Relaxed structures from a DFT study of S on O's site in ZrO2 (Pca21)

They can include metastable forms and reference structures, such as a clean host or a free molecule. Learned potentials proposed many of the starting structures, and made any amorphous part.

A periodic cell (O63SZr32, charge +2), relaxed in r2SCAN:
96
Lattice="10.5722 0 0 5.2861 -10.1442 0 5.2861 0 -10.1948" pbc="T T T"
Zr 8.072 -1.21 -10.192
O 19.825 -10.04 -9.02
O 14.653 -9.991 -8.9
O 11.979 -5.286 -8.879
O 17.258 -5.332 -8.905
O 9.232 -4.865 -8.936
O 14.623 -4.93 -8.903
O 11.92 -0.307 -8.926
O 6.683 -0.067 -8.945
O 16.638 -7.964 -8.388
O 13.828 -7.33 -8.365
O 5.947 -2.872 -8.402
O 13.879 -2.203 -8.381
O 11.187 -3.032 -8.281
O 8.573 -2.158 -8.315
S 10.532 -8.065 -8.151
O 8.944 -7.441 -8.215
Zr 7.657 -3.87 -7.664
Zr 5.094 -1.171 -7.67
Zr 13.181 -9.083 -7.571
Zr 18.212 -9.128 -7.633
Zr 15.665 -6.285 -7.638
Zr 13.094 -3.876 -7.623
Zr 10.39 -1.276 -7.638
Zr 10.399 -5.79 -7.495
O 9.129 -9.97 -6.382
O 14.46 -10.012 -6.356
O 6.467 -5.279 -6.373
O 14.421 -4.922 -6.356
O 6.522 -0.229 -6.383
O 11.774 -0.213 -6.379
O 11.827 -5.164 -6.264
O 9.085 -4.756 -6.316
O 4.56 -2.212 -5.865
O 7.217 -7.977 -5.836
O 12.51 -7.978 -5.846
O 15.129 -7.309 -5.838
O 7.173 -2.902 -5.822
O 12.497 -2.851 -5.802
O 9.895 -7.095 -5.672
O 9.866 -2.166 -5.743
Zr 16.017 -8.975 -5.073
Zr 10.715 -8.916 -5.148
Zr 8.065 -6.275 -5.077
Zr 13.368 -6.275 -5.067
Zr 5.422 -3.901 -5.089
Zr 8.042 -1.228 -5.082
Zr 13.39 -1.197 -5.083
Zr 10.731 -3.822 -4.98
O 14.599 -9.969 -3.847
O 9.349 -9.947 -3.83
O 6.685 -5.285 -3.807
O 11.996 -5.269 -3.774
O 9.329 -4.885 -3.783
O 14.629 -4.907 -3.81
O 6.671 -0.192 -3.84
O 11.98 -0.208 -3.842
O 11.266 -7.964 -3.289
O 13.913 -7.282 -3.28
O 5.982 -2.897 -3.265
O 3.353 -2.202 -3.273
O 8.613 -2.226 -3.27
O 5.967 -8.011 -3.24
O 8.59 -7.266 -3.24
O 11.291 -2.907 -3.207
Zr 7.78 -8.998 -2.564
Zr 13.008 -8.972 -2.591
Zr 5.114 -6.286 -2.553
Zr 10.38 -6.281 -2.56
Zr 5.113 -1.189 -2.566
Zr 10.369 -1.211 -2.605
Zr 7.743 -3.931 -2.54
Zr 13.068 -3.899 -2.533
O 14.413 -10.012 -1.354
O 9.136 -9.982 -1.262
O 6.483 -5.309 -1.252
O 11.788 -5.304 -1.261
O 3.858 -4.92 -1.276
O 9.128 -4.918 -1.253
O 1.239 -0.303 -1.329
O 6.496 -0.21 -1.284
O 7.15 -8.001 -0.713
O 12.493 -7.988 -0.712
O 4.505 -7.308 -0.749
O 9.828 -7.303 -0.719
O 1.942 -2.947 -0.667
O 7.18 -2.943 -0.695
O 4.556 -2.21 -0.704
O 9.835 -2.222 -0.749
Zr 5.384 -9.082 -0.237
Zr 13.325 -6.244 -0.076
Zr 8.059 -1.23 -0.05
Zr 10.715 -8.996 -0.021
Zr 8.063 -6.303 -0.004
Zr 5.426 -3.91 -0.023
Zr 10.695 -3.916 -0.022

A periodic cell (O63SZr32, charge -1, atomic moments summing to 0.7 μB), relaxed in r2SCAN:
96
Lattice="10.5722 0 0 5.2861 -10.1442 0 5.2861 0 -10.1948" pbc="T T T"
Zr 8.088 -1.145 -10.167
O 6.497 -0.448 -9.129
O 19.808 -9.924 -8.997
O 14.63 -9.929 -8.877
O 11.966 -5.278 -8.901
O 17.257 -5.251 -8.933
O 9.293 -4.788 -8.932
O 14.612 -4.824 -8.946
O 11.951 -0.199 -8.943
O 14.034 -7.203 -8.538
O 16.589 -7.941 -8.394
O 11.285 -2.908 -8.367
O 13.918 -2.158 -8.365
O 8.59 -7.159 -8.31
O 5.945 -2.935 -8.292
O 8.627 -2.164 -8.342
S 11.226 -8.19 -8.023
Zr 18.338 -8.947 -7.699
Zr 15.72 -6.187 -7.721
Zr 7.719 -3.851 -7.656
Zr 13.074 -3.875 -7.657
Zr 10.424 -1.196 -7.673
Zr 5.155 -1.102 -7.692
Zr 10.327 -6.023 -7.586
Zr 13.49 -8.619 -7.212
O 9.185 -9.946 -6.407
O 6.496 -5.302 -6.359
O 14.482 -4.884 -6.386
O 6.647 -0.274 -6.376
O 11.873 -0.213 -6.418
O 14.604 -10.071 -6.291
O 11.782 -5.206 -6.328
O 9.112 -4.834 -6.344
O 15.05 -7.459 -6.043
O 7.234 -7.972 -5.817
O 7.241 -2.945 -5.77
O 12.542 -2.892 -5.807
O 4.616 -2.169 -5.804
O 9.887 -2.228 -5.819
O 9.891 -7.164 -5.659
O 12.614 -8.119 -5.366
Zr 10.751 -8.972 -5.154
Zr 16.097 -9.026 -5.108
Zr 8.086 -6.263 -5.082
Zr 13.378 -6.226 -5.08
Zr 5.448 -3.888 -5.103
Zr 10.738 -3.872 -5.05
Zr 8.081 -1.214 -5.107
Zr 13.423 -1.194 -5.142
O 12 -0.21 -3.877
O 14.621 -9.951 -3.829
O 9.342 -9.941 -3.85
O 6.696 -5.267 -3.811
O 11.994 -5.26 -3.788
O 9.337 -4.867 -3.809
O 14.642 -4.892 -3.823
O 6.664 -0.247 -3.818
O 5.989 -7.963 -3.314
O 3.345 -2.186 -3.269
O 8.625 -2.204 -3.269
O 11.201 -8.013 -3.182
O 8.586 -7.219 -3.222
O 13.943 -7.231 -3.205
O 5.975 -2.901 -3.247
O 11.282 -2.891 -3.242
Zr 7.781 -8.969 -2.587
Zr 13.008 -8.946 -2.621
Zr 10.411 -6.258 -2.561
Zr 7.753 -3.899 -2.557
Zr 5.115 -1.179 -2.567
Zr 10.381 -1.189 -2.591
Zr 5.121 -6.277 -2.532
Zr 13.06 -3.884 -2.522
O 1.241 -0.201 -1.399
O 14.42 -9.965 -1.329
O 9.149 -9.941 -1.275
O 6.498 -5.259 -1.268
O 11.782 -5.249 -1.26
O 3.866 -4.897 -1.266
O 9.146 -4.871 -1.279
O 6.497 -0.189 -1.281
O 7.18 -7.968 -0.768
O 9.862 -7.246 -0.754
O 12.509 -7.968 -0.719
O 4.58 -7.272 -0.684
O 1.947 -2.881 -0.693
O 7.223 -2.898 -0.714
O 4.585 -2.188 -0.721
O 9.858 -2.167 -0.741
Zr 5.435 -9.076 -0.136
Zr 10.708 -8.952 -0.015
Zr 8.081 -6.264 -0.044
Zr 13.374 -6.281 -0.005
Zr 5.448 -3.878 -0.022
Zr 10.729 -3.853 -0.015
Zr 8.065 -1.168 -0.026

A periodic cell (O63SZr32, charge -2), relaxed in r2SCAN:
96
Lattice="10.5722 0 0 5.2861 -10.1442 0 5.2861 0 -10.1948" pbc="T T T"
Zr 16.029 -8.96 -10.181
Zr 13.264 -1.301 -10.085
O 19.906 -10.022 -8.996
O 9.273 -4.688 -8.988
O 6.76 -0.229 -8.972
O 14.717 -10.039 -8.923
O 11.915 -5.204 -8.949
O 17.219 -5.235 -8.943
O 14.585 -4.908 -8.947
O 11.551 -2.552 -8.862
O 12.064 -0.041 -8.922
O 16.552 -7.916 -8.355
O 13.918 -7.306 -8.388
O 5.987 -2.865 -8.376
O 8.535 -7.067 -8.322
O 8.667 -2.165 -8.314
O 13.97 -2.204 -8.309
S 11.072 -8.071 -8.052
Zr 18.38 -8.876 -7.68
Zr 15.669 -6.217 -7.665
Zr 7.698 -3.853 -7.677
Zr 5.144 -1.136 -7.678
Zr 13.243 -9.08 -7.644
Zr 10.334 -5.836 -7.57
Zr 12.9 -3.868 -7.594
Zr 10.489 -1.359 -7.568
O 9.19 -9.912 -6.405
O 6.49 -5.258 -6.395
O 14.449 -4.859 -6.383
O 6.607 -0.268 -6.387
O 11.852 -0.176 -6.401
O 14.539 -9.98 -6.344
O 11.922 -5.431 -6.27
O 9.05 -4.815 -6.306
O 7.246 -7.975 -5.802
O 15.194 -7.256 -5.819
O 7.214 -2.898 -5.812
O 12.524 -2.826 -5.818
O 4.608 -2.137 -5.818
O 12.661 -8.086 -5.663
O 9.875 -2.123 -5.713
O 9.874 -7.128 -5.638
Zr 10.794 -8.89 -5.193
Zr 10.774 -3.898 -5.169
Zr 16.045 -8.989 -5.117
Zr 8.066 -6.268 -5.08
Zr 13.419 -6.279 -5.08
Zr 5.421 -3.876 -5.137
Zr 8.089 -1.188 -5.096
Zr 13.415 -1.127 -5.134
O 9.358 -9.909 -3.858
O 11.994 -0.186 -3.853
O 14.625 -9.945 -3.816
O 6.663 -5.278 -3.847
O 12.009 -5.251 -3.794
O 9.345 -4.879 -3.827
O 14.633 -4.886 -3.829
O 6.689 -0.192 -3.826
O 5.979 -7.983 -3.261
O 11.261 -7.96 -3.26
O 5.973 -2.886 -3.319
O 11.291 -2.874 -3.26
O 3.341 -2.169 -3.308
O 8.621 -2.201 -3.293
O 13.918 -7.265 -3.216
O 8.578 -7.225 -3.199
Zr 7.771 -8.973 -2.568
Zr 13.024 -8.981 -2.554
Zr 5.101 -6.278 -2.564
Zr 10.402 -6.251 -2.578
Zr 7.771 -3.923 -2.634
Zr 13.041 -3.865 -2.557
Zr 5.12 -1.166 -2.608
Zr 10.362 -1.22 -2.572
O 9.132 -9.954 -1.281
O 14.378 -10.002 -1.293
O 6.514 -5.309 -1.305
O 11.766 -5.257 -1.276
O 3.859 -4.914 -1.306
O 9.126 -4.896 -1.289
O 1.223 -0.25 -1.331
O 6.452 -0.195 -1.264
O 7.23 -2.907 -0.922
O 4.534 -2.225 -0.839
O 7.191 -7.995 -0.714
O 12.497 -7.939 -0.721
O 4.554 -7.29 -0.721
O 9.846 -7.258 -0.717
O 1.929 -2.908 -0.697
O 9.838 -2.197 -0.715
Zr 5.39 -9.058 -0.141
Zr 5.484 -3.869 -0.128
Zr 8.074 -6.279 -0.014
Zr 13.355 -6.235 -0.007
Zr 10.681 -3.904 -0.017
Zr 2.835 -1.21 -0.025

A periodic cell (O63SZr32, charge -4), relaxed in r2SCAN:
96
Lattice="10.5722 0 0 5.2861 -10.1442 0 5.2861 0 -10.1948" pbc="T T T"
Zr 16.032 -8.964 -10.178
Zr 13.342 -6.285 -10.19
Zr 18.706 -6.245 -10.161
Zr 8.142 -1.236 -10.193
Zr 13.253 -1.329 -10.072
O 19.919 -10.033 -9
O 11.938 -5.165 -8.954
O 9.199 -4.517 -8.98
O 6.745 -0.225 -8.977
O 14.708 -10.016 -8.928
O 17.188 -5.259 -8.949
O 14.579 -4.905 -8.949
O 11.575 -2.528 -8.871
O 12.073 -0.026 -8.946
O 16.536 -7.93 -8.352
O 13.925 -7.293 -8.371
O 5.977 -2.869 -8.379
O 8.512 -7.074 -8.32
O 13.982 -2.192 -8.298
O 8.636 -2.106 -8.262
S 11.082 -8.001 -8.123
Zr 13.216 -9.078 -7.653
Zr 18.382 -8.878 -7.687
Zr 15.677 -6.211 -7.679
Zr 5.158 -1.141 -7.682
Zr 10.288 -5.784 -7.569
Zr 7.707 -3.892 -7.644
Zr 12.894 -3.86 -7.596
Zr 10.47 -1.393 -7.544
O 9.207 -9.886 -6.405
O 6.492 -5.267 -6.387
O 14.482 -4.831 -6.391
O 6.606 -0.253 -6.387
O 11.866 -0.163 -6.414
O 14.544 -9.965 -6.347
O 11.989 -5.419 -6.317
O 9.02 -4.705 -6.204
O 7.246 -7.963 -5.811
O 15.202 -7.249 -5.816
O 7.179 -2.861 -5.776
O 12.514 -2.796 -5.83
O 4.603 -2.123 -5.812
O 12.657 -8.08 -5.687
O 9.895 -2.102 -5.678
O 9.88 -7.108 -5.649
Zr 10.799 -8.875 -5.191
Zr 10.777 -3.944 -5.199
Zr 16.052 -8.991 -5.131
Zr 8.082 -6.262 -5.074
Zr 13.429 -6.264 -5.112
Zr 5.426 -3.864 -5.136
Zr 8.098 -1.182 -5.095
Zr 13.415 -1.12 -5.144
O 9.36 -9.913 -3.854
O 11.993 -0.197 -3.859
O 14.636 -9.945 -3.814
O 6.664 -5.273 -3.85
O 12.008 -5.276 -3.805
O 9.356 -4.899 -3.784
O 14.626 -4.886 -3.842
O 6.695 -0.191 -3.822
O 5.993 -7.99 -3.281
O 11.254 -7.968 -3.263
O 13.912 -7.277 -3.256
O 5.959 -2.9 -3.296
O 3.332 -2.178 -3.313
O 8.61 -2.208 -3.286
O 8.586 -7.245 -3.199
O 11.287 -2.898 -3.24
Zr 7.77 -8.985 -2.566
Zr 5.091 -6.293 -2.587
Zr 10.409 -6.259 -2.552
Zr 7.772 -3.936 -2.622
Zr 13.034 -3.883 -2.556
Zr 5.115 -1.179 -2.597
Zr 10.359 -1.242 -2.573
Zr 13.032 -8.974 -2.537
O 9.131 -9.968 -1.279
O 14.366 -10.041 -1.298
O 6.512 -5.356 -1.311
O 11.774 -5.25 -1.284
O 3.879 -4.933 -1.324
O 9.117 -4.91 -1.272
O 1.224 -0.274 -1.338
O 6.444 -0.205 -1.268
O 7.228 -2.926 -0.922
O 4.544 -7.366 -0.813
O 4.532 -2.234 -0.836
O 7.202 -8.015 -0.724
O 12.487 -7.931 -0.742
O 9.84 -7.264 -0.707
O 1.939 -2.914 -0.698
O 9.835 -2.217 -0.712
Zr 5.39 -9.088 -0.152
Zr 5.477 -3.925 -0.111
Zr 10.696 -3.918 -0.006

A periodic cell (O63SZr32, charge -3, atomic moments summing to 0.8 μB), relaxed in r2SCAN:
96
Lattice="10.5722 0 0 5.2861 -10.1442 0 5.2861 0 -10.1948" pbc="T T T"
Zr 16.027 -8.964 -10.178
Zr 18.66 -6.242 -10.192
Zr 13.262 -1.311 -10.079
O 19.913 -10.029 -8.998
O 11.925 -5.181 -8.957
O 9.244 -4.617 -8.997
O 6.754 -0.231 -8.975
O 14.711 -10.03 -8.926
O 17.206 -5.25 -8.949
O 14.584 -4.907 -8.949
O 11.564 -2.544 -8.869
O 12.068 -0.033 -8.934
O 16.544 -7.924 -8.354
O 13.922 -7.299 -8.379
O 5.984 -2.87 -8.376
O 8.517 -7.07 -8.33
O 13.978 -2.2 -8.309
O 8.655 -2.143 -8.293
S 11.074 -8.043 -8.08
Zr 18.383 -8.875 -7.684
Zr 15.673 -6.214 -7.671
Zr 7.709 -3.878 -7.663
Zr 5.151 -1.139 -7.68
Zr 13.226 -9.077 -7.648
Zr 10.314 -5.815 -7.553
Zr 12.899 -3.866 -7.592
Zr 10.48 -1.381 -7.554
O 9.198 -9.901 -6.405
O 6.491 -5.265 -6.392
O 14.474 -4.843 -6.387
O 6.608 -0.264 -6.386
O 11.859 -0.168 -6.407
O 14.543 -9.974 -6.347
O 11.978 -5.424 -6.296
O 9.021 -4.756 -6.25
O 7.246 -7.97 -5.805
O 15.198 -7.255 -5.818
O 7.194 -2.878 -5.795
O 12.518 -2.807 -5.827
O 4.604 -2.13 -5.815
O 12.663 -8.086 -5.668
O 9.886 -2.113 -5.696
O 9.873 -7.115 -5.633
Zr 10.795 -8.881 -5.196
Zr 10.774 -3.932 -5.194
Zr 16.048 -8.992 -5.124
Zr 8.068 -6.264 -5.075
Zr 13.427 -6.27 -5.095
Zr 5.426 -3.868 -5.139
Zr 8.096 -1.187 -5.097
Zr 13.413 -1.123 -5.14
O 9.358 -9.909 -3.857
O 11.991 -0.192 -3.853
O 14.63 -9.945 -3.816
O 6.662 -5.275 -3.847
O 12.007 -5.266 -3.798
O 9.348 -4.89 -3.803
O 14.63 -4.885 -3.836
O 6.69 -0.192 -3.826
O 5.983 -7.986 -3.268
O 11.256 -7.966 -3.26
O 5.966 -2.892 -3.307
O 11.287 -2.888 -3.252
O 3.336 -2.172 -3.31
O 8.616 -2.202 -3.289
O 13.915 -7.271 -3.23
O 8.578 -7.233 -3.194
Zr 7.769 -8.978 -2.567
Zr 13.028 -8.981 -2.551
Zr 5.095 -6.282 -2.573
Zr 10.403 -6.256 -2.567
Zr 7.772 -3.926 -2.629
Zr 13.035 -3.873 -2.561
Zr 5.117 -1.171 -2.606
Zr 10.361 -1.23 -2.574
O 9.129 -9.962 -1.28
O 14.375 -10.014 -1.295
O 6.512 -5.326 -1.309
O 11.77 -5.256 -1.278
O 3.865 -4.927 -1.316
O 9.123 -4.9 -1.279
O 1.224 -0.261 -1.331
O 6.448 -0.198 -1.268
O 7.232 -2.91 -0.925
O 4.549 -7.316 -0.753
O 4.536 -2.228 -0.836
O 7.195 -8.003 -0.718
O 12.49 -7.935 -0.733
O 9.843 -7.262 -0.711
O 1.935 -2.912 -0.701
O 9.841 -2.204 -0.713
Zr 5.392 -9.067 -0.139
Zr 5.484 -3.89 -0.121
Zr 8.065 -6.278 -0.003
Zr 10.689 -3.908 -0.01
Zr 2.844 -1.224 -0.012

A periodic cell (O127SZr64), relaxed in r2SCAN:
192
Lattice="0 10.1442 10.1948 0 10.1442 -10.1948 -10.5722 10.1442 0" pbc="T T T"
O -1.261 10.288 -9.009
O -9.103 20.072 -8.968
O -3.906 15.037 -8.935
O -6.518 15.415 -8.925
O -7.207 18.104 -8.357
O -2.044 13.167 -8.31
Zr -0.137 8.997 -7.678
Zr -2.799 11.361 -7.677
Zr -5.455 14.041 -7.658
Zr -8.089 16.403 -7.65
O -1.414 10.339 -6.406
O -4.076 15.042 -6.372
O -6.712 15.395 -6.372
O -9.261 20.007 -6.369
O -0.692 7.967 -5.839
O -3.331 12.329 -5.815
O -5.987 13.032 -5.819
O -8.614 17.359 -5.786
O -3.384 17.443 -5.848
O -5.995 18.072 -5.824
O -0.696 13.17 -5.658
O -8.516 22.401 -5.687
Zr -10.371 21.519 -5.187
Zr -2.464 8.978 -5.128
Zr -5.114 11.332 -5.116
Zr -7.77 14.035 -5.108
Zr -2.498 14.032 -5.067
Zr -10.411 16.408 -5.106
Zr -5.128 16.391 -5.092
Zr -7.764 19.072 -5.08
O -1.208 10.367 -3.866
O -1.213 5.262 -3.822
O -3.856 9.956 -3.838
O -6.496 10.335 -3.828
O -9.153 15.017 -3.817
O -3.872 15.039 -3.805
O -6.512 15.402 -3.815
O -1.218 15.427 -3.794
O -9.16 20.103 -3.834
O -3.854 20.104 -3.823
O -6.5 20.474 -3.811
O -9.131 25.183 -3.807
O -1.924 7.971 -3.293
O -4.584 12.333 -3.277
O -7.228 13.024 -3.276
O -9.865 17.407 -3.266
O -4.579 17.41 -3.271
O -1.935 18.088 -3.298
O -9.871 22.475 -3.271
O -1.975 13.064 -3.211
O -7.226 18.093 -3.248
O -7.207 23.191 -3.244
Zr -0.164 3.883 -2.556
Zr -2.786 6.268 -2.56
Zr -5.436 8.96 -2.566
Zr -0.16 8.991 -2.59
Zr -8.079 11.318 -2.571
Zr -2.798 11.326 -2.571
Zr -0.163 14.028 -2.559
Zr -8.098 16.386 -2.552
Zr -8.096 21.475 -2.578
Zr -5.46 14.025 -2.547
Zr -2.808 16.398 -2.543
Zr -5.448 19.104 -2.549
O -1.412 5.25 -1.277
O -4.056 9.953 -1.284
O -6.7 10.336 -1.271
O -1.417 10.339 -1.298
O -9.358 15.019 -1.266
O -4.08 15.017 -1.267
O -6.726 15.392 -1.262
O -1.431 15.406 -1.258
O -9.348 20.1 -1.288
O -4.07 20.103 -1.277
O -6.712 20.484 -1.273
O -9.358 25.173 -1.27
O -0.73 2.853 -0.732
O -3.339 7.258 -0.725
O -5.98 7.944 -0.748
O -0.705 7.969 -0.734
O -8.661 12.315 -0.728
O -3.349 12.327 -0.72
O -6.012 13.019 -0.722
O -0.703 13.032 -0.715
O -8.636 17.402 -0.718
O -3.362 17.385 -0.722
O -5.993 18.1 -0.718
O -0.71 18.095 -0.75
O -8.63 22.476 -0.731
O -3.348 22.473 -0.716
O -5.981 23.186 -0.711
O -8.62 27.528 -0.709
Zr -10.438 11.243 -0.153
Zr -2.493 3.891 -0.002
Zr -5.129 6.236 -0.03
Zr -7.744 8.937 -0.019
Zr -2.473 8.967 -0.018
Zr -5.103 11.329 -0.017
Zr -7.787 14.013 0.007
Zr -2.479 14.034 -0.005
Zr -10.403 16.426 -0.034
Zr -5.137 16.389 -0.001
Zr -7.765 19.114 -0.016
Zr -2.5 19.093 -0.012
Zr -10.401 21.475 -0.019
Zr -5.133 21.473 -0.007
Zr -7.775 24.175 -0.005
Zr -10.415 26.546 -0.005
O -1.3 5.387 1.252
O -3.841 9.96 1.269
O -6.445 10.294 1.284
O -1.209 10.345 1.256
O -9.188 15.037 1.293
O -3.866 15.029 1.277
O -6.524 15.389 1.282
O -1.216 15.405 1.279
O -9.147 20.099 1.264
O -3.871 20.105 1.269
O -6.511 20.475 1.271
O -9.151 25.175 1.279
O -4.586 7.263 1.788
O -4.578 12.333 1.823
O -7.22 12.992 1.822
O -1.935 13.037 1.827
O -9.881 17.4 1.837
O -4.582 17.405 1.819
O -7.225 18.102 1.823
O -1.926 18.093 1.813
O -9.861 22.478 1.819
O -4.599 22.464 1.835
O -7.226 23.178 1.823
O -9.861 27.556 1.832
O -1.955 8.003 1.853
S -10.098 12.162 2.158
Zr -2.866 6.3 2.524
Zr -0.159 8.976 2.535
Zr -2.794 11.335 2.532
Zr -5.445 14.034 2.547
Zr -0.156 14.036 2.54
Zr -2.799 16.407 2.538
Zr -5.438 19.113 2.535
Zr -8.09 21.472 2.534
Zr -0.276 4.208 2.621
Zr -5.402 8.936 2.561
Zr -7.905 11.227 2.576
Zr -8.085 16.416 2.552
O -4.04 9.967 3.822
O -1.411 10.35 3.807
O -4.067 15.033 3.823
O -6.714 15.4 3.826
O -1.423 15.411 3.822
O -9.345 20.111 3.806
O -4.051 20.118 3.804
O -6.698 20.484 3.816
O -9.359 25.169 3.825
O -1.475 5.37 3.873
O -6.628 10.288 3.87
O -9.363 15.081 3.863
O -0.689 7.994 4.397
O -3.337 12.337 4.374
O -5.971 13.022 4.367
O -0.699 13.036 4.374
O -8.629 17.426 4.377
O -3.343 17.415 4.365
O -5.98 18.104 4.365
O -8.631 22.478 4.37
Zr -2.477 8.975 5.074
Zr -5.098 11.329 5.104
Zr -7.755 14.028 5.116
Zr -2.474 14.042 5.084
Zr -5.113 16.406 5.088
Zr -7.754 19.116 5.079
Zr -10.405 21.476 5.078
Zr -10.405 16.45 5.151
O -1.223 10.34 6.348
O -9.143 20.103 6.342
O -3.847 15.035 6.371
O -6.487 15.405 6.375
O -4.572 12.334 6.926
O -1.935 13.03 6.913
O -9.844 17.408 6.939
O -4.566 17.404 6.919
O -7.214 18.102 6.915
O -9.871 22.457 6.936
Zr -0.178 8.953 7.598
Zr -2.808 11.337 7.628
Zr -5.436 14.036 7.642
Zr -8.071 16.399 7.649
O -1.432 10.301 8.867
O -4.054 15.03 8.912
O -6.702 15.398 8.919
O -9.33 20.046 8.862

A periodic cell (O127SZr64, charge +2), relaxed in r2SCAN:
192
Lattice="0 10.1442 10.1948 0 10.1442 -10.1948 -10.5722 10.1442 0" pbc="T T T"
O -1.183 10.394 -8.961
O -9.153 20.055 -8.954
O -3.886 15.016 -8.915
O -6.514 15.427 -8.917
O -1.802 13.079 -8.348
O -7.239 18.145 -8.307
Zr -0.172 8.958 -7.684
Zr -2.781 11.357 -7.659
Zr -5.451 14.048 -7.648
Zr -8.09 16.393 -7.645
O -1.38 10.371 -6.396
O -4.072 15.042 -6.353
O -6.717 15.386 -6.368
O -9.323 20.005 -6.352
O -6.635 20.353 -6.241
O -0.713 7.959 -5.852
O -3.408 17.467 -5.851
O -3.331 12.344 -5.819
O -5.988 13.024 -5.822
O -0.706 13.124 -5.777
O -8.623 17.355 -5.774
O -6.004 18.039 -5.801
O -8.572 22.381 -5.731
Zr -2.457 8.991 -5.112
Zr -5.115 11.334 -5.109
Zr -7.772 14.029 -5.107
Zr -10.422 16.402 -5.11
Zr -5.127 16.377 -5.073
Zr -10.398 21.531 -5.106
Zr -2.499 14.03 -5.046
Zr -7.766 19.006 -4.989
O -1.212 5.266 -3.813
O -3.86 9.961 -3.824
O -6.5 10.336 -3.823
O -1.214 10.358 -3.837
O -9.161 15.02 -3.827
O -3.867 15.03 -3.781
O -6.514 15.399 -3.805
O -1.21 15.409 -3.784
O -9.152 20.111 -3.813
O -3.851 20.111 -3.81
O -6.486 20.464 -3.767
O -9.129 25.179 -3.805
O -1.926 7.97 -3.284
O -4.588 12.342 -3.268
O -7.226 13.035 -3.271
O -9.856 17.429 -3.284
O -4.573 17.41 -3.258
O -1.935 18.078 -3.293
O -9.866 22.49 -3.267
O -7.191 23.164 -3.29
O -1.949 13.039 -3.241
O -7.207 18.092 -3.21
Zr -0.171 3.865 -2.579
Zr -5.445 8.971 -2.551
Zr -0.164 8.994 -2.565
Zr -8.082 11.316 -2.599
Zr -2.812 11.329 -2.551
Zr -8.115 16.392 -2.571
Zr -8.082 21.471 -2.553
Zr -2.783 6.272 -2.546
Zr -5.461 14.026 -2.531
Zr -0.159 14.039 -2.535
Zr -2.814 16.401 -2.526
Zr -5.423 19.105 -2.513
O -1.406 5.248 -1.266
O -4.067 9.959 -1.27
O -6.713 10.336 -1.256
O -1.428 10.354 -1.283
O -9.367 15.039 -1.293
O -6.731 15.437 -1.265
O -1.434 15.411 -1.251
O -9.35 20.109 -1.276
O -4.064 20.12 -1.259
O -9.351 25.178 -1.266
O -4.098 15.03 -1.234
O -6.709 20.482 -1.247
O -0.755 2.829 -0.8
O -8.707 12.339 -0.841
O -3.34 7.261 -0.707
O -5.987 7.949 -0.722
O -0.721 7.996 -0.718
O -3.391 12.349 -0.717
O -6.086 13.024 -0.693
O -0.718 13.038 -0.704
O -8.654 17.417 -0.733
O -3.375 17.405 -0.704
O -5.982 18.1 -0.691
O -0.708 18.103 -0.727
O -8.635 22.49 -0.734
O -3.349 22.486 -0.724
O -5.984 23.176 -0.728
O -8.614 27.524 -0.694
Zr -10.438 11.225 -0.22
Zr -7.863 14.078 -0.121
Zr -2.476 3.893 -0.012
Zr -5.122 6.23 -0.034
Zr -7.748 8.926 -0.012
Zr -2.491 8.989 -0.003
Zr -5.139 11.336 -0.016
Zr -2.485 14.041 0.003
Zr -5.15 16.387 0.035
Zr -10.414 16.461 -0.028
Zr -7.762 19.112 -0.007
Zr -2.496 19.098 -0.016
Zr -10.405 21.48 -0.011
Zr -5.125 21.486 0.011
Zr -7.768 24.177 0.001
Zr -10.408 26.543 0
O -1.335 5.428 1.262
O -3.875 9.989 1.283
O -6.478 10.317 1.333
O -1.225 10.364 1.263
O -9.198 15.13 1.254
O -3.834 15.059 1.308
O -6.537 15.192 1.293
O -1.212 15.419 1.289
O -9.141 20.103 1.27
O -3.839 20.109 1.283
O -6.491 20.466 1.292
O -9.144 25.168 1.28
O -8.003 12.832 1.724
O -4.612 7.258 1.789
O -4.707 12.37 1.809
S -9.659 12.529 1.833
O -1.974 13.046 1.835
O -7.202 18.055 1.802
O -1.942 18.139 1.814
O -9.863 22.483 1.822
O -4.525 22.502 1.825
O -7.196 23.163 1.809
O -9.87 27.538 1.846
O -1.983 8.032 1.872
O -9.9 17.421 1.859
O -4.596 17.384 1.851
Zr -2.894 6.332 2.533
Zr -0.175 8.994 2.54
Zr -2.824 11.346 2.541
Zr -0.161 14.036 2.541
Zr -8.089 21.475 2.539
Zr -5.401 8.917 2.588
Zr -5.335 14.103 2.633
Zr -8.093 16.417 2.565
Zr -2.776 16.438 2.559
Zr -5.428 19.116 2.55
Zr -0.342 4.287 2.65
Zr -7.98 10.962 2.709
O -4.065 9.991 3.84
O -1.444 10.367 3.808
O -6.705 15.395 3.835
O -1.427 15.415 3.832
O -9.351 20.112 3.805
O -4.038 20.125 3.812
O -6.698 20.48 3.821
O -9.364 25.17 3.82
O -1.498 5.408 3.908
O -9.365 15.072 3.86
O -4.051 15.076 3.856
O -3.401 12.39 4.336
O -6.058 12.962 4.255
O -0.688 8.013 4.421
O -0.714 13.037 4.367
O -8.627 17.418 4.384
O -3.348 17.437 4.382
O -5.985 18.116 4.372
O -8.633 22.478 4.364
Zr -2.483 8.981 5.081
Zr -5.117 11.332 5.128
Zr -7.776 14.011 5.111
Zr -2.466 14.046 5.099
Zr -5.122 16.447 5.131
Zr -7.761 19.121 5.084
Zr -10.414 21.474 5.068
Zr -10.403 16.465 5.171
O -9.157 20.09 6.339
O -1.228 10.341 6.354
O -3.847 15.046 6.381
O -6.492 15.391 6.372
O -4.562 12.353 6.902
O -1.935 13.026 6.889
O -4.574 17.408 6.949
O -7.211 18.096 6.917
O -9.872 22.455 6.892
O -9.843 17.396 6.957
Zr -0.184 8.941 7.588
Zr -2.81 11.346 7.632
Zr -5.433 14.042 7.646
Zr -8.064 16.392 7.652
O -1.439 10.288 8.865
O -4.042 15.023 8.92
O -6.693 15.397 8.919
O -9.325 20.034 8.852
